Monoclinic AlGa2BNP3 from first principles

AlGa2BNP3 was derived from Ga3BNP3 (Amm2; itself made from GaP by substitution) by replacing 33.3% of the Ga by Al in an ordered pattern.

Structure relaxed by PBEsol in the program VASP. Relaxed separately: the machine-learned potential MACE-MPA-0 and r2SCAN+D3(BJ) (GPAW).

Computing times, on virtual CPUs of a shared server
Method | k-points | One run
PBEsol (VASP) | 7×4×4 | not given
r2SCAN+D3(BJ) (GPAW) | 7×4×4 | 3.7 min on 4 CPUs
HSE06 (VASP) | 4×2×2 | not given
MACE-MPA-0 | n/a | under 1 s on 1 CPU
One run is the wall time to compute the 8-atom cell from scratch, at fixed geometry with those k-points, plus any analysis of its bands, orbitals and charges, which differs between methods.

The formation energy's elemental references include orthorhombic P.

The crystal is monoclinic (Pm). Its primitive cell in POSCAR format:
AlGa2BNP3
1.0
3.4793 0 0
0 3.5301 5.0286
0 -3.5554 5.0464
B N P Al Ga
1 1 3 1 2
Direct
0.5 0.4992 0.5028
0 0.8718 0.8764
0.5 0.8378 0.3868
0 0.3932 0.3925
0.5 0.3852 0.8403
0 0.5446 0.9839
0.5 0.9805 0.9816
0 0.9878 0.5358

Al has 1 N at 1.89 and 3 P at 2.31 to 2.37 Å; B has 4 P at 1.96 to 2.05 Å.

At 0 K, PBEsol finds no imaginary vibration at the zone centre. Its PBEsol energy of mixing from Ga3BNP3 and Al3BNP3 in the Amm2 structure is +12 meV/atom.

Property | Method and value
Formation energy (eV/atom) | PBEsol gives −0.393, MACE-MPA-0 gives −0.335, r2SCAN+D3(BJ) gives −0.472
Volume per atom (Å³) | PBEsol gives 15.52, MACE-MPA-0 gives 15.87, r2SCAN+D3(BJ) gives 15.61
Bulk modulus (GPa) | PBEsol gives 116, MACE-MPA-0 gives 75

It has no band gap in PBEsol.